TaNbS2Se2 (C2/m)

The starting structure is that of NbS2 (R-3m), with half of the Nb replaced by Ta and half of the S replaced by Se in one ordered arrangement.

How was it computed?
PBE+D3(BJ): plane-wave DFT (VASP), gave the structure

Computing times, on virtual CPUs of a shared server
Method | k-points | One run
PBE+D3(BJ) (VASP) | 12×7×12 | 4.1 min on 2 CPUs
One run is the wall time to compute the 6-atom cell from scratch, at fixed geometry with those k-points, plus any analysis of its bands, orbitals and charges, which differs between methods.

The density of states is a broadened average over interpolated bands, and can be 20% or more from the value at the Fermi level itself. The formation energy's elemental references include the S8 molecule. The k-mesh alone can make changes of about 3% in the density of states, so its trend here is hardly resolved.

Where are the atoms?
data_TaNbS2Se2
_symmetry_space_group_name_H-M 'C2/m'
_symmetry_Int_Tables_number 12
_cell_length_a 12.486
_cell_length_b 3.372
_cell_length_c 5.843
_cell_angle_alpha 90
_cell_angle_beta 97.27
_cell_angle_gamma 90
loop_
_atom_site_label
_atom_site_fract_x
_atom_site_fract_y
_atom_site_fract_z
S1 0.3776 0 0.1318
Se1 0.1385 0 0.3696
Nb1 0 0.5 0.5
Ta1 0 0 0

What does the calculation predict?
Method | Formation energy (eV/atom) | Volume per atom (Å³) | Density of states at E_F (states/eV per atom)
PBE+D3(BJ) | −0.970 | 20.34 | 0.51

It has no band gap in PBE+D3(BJ), and the states at the Fermi level are mainly Nb d and Ta d.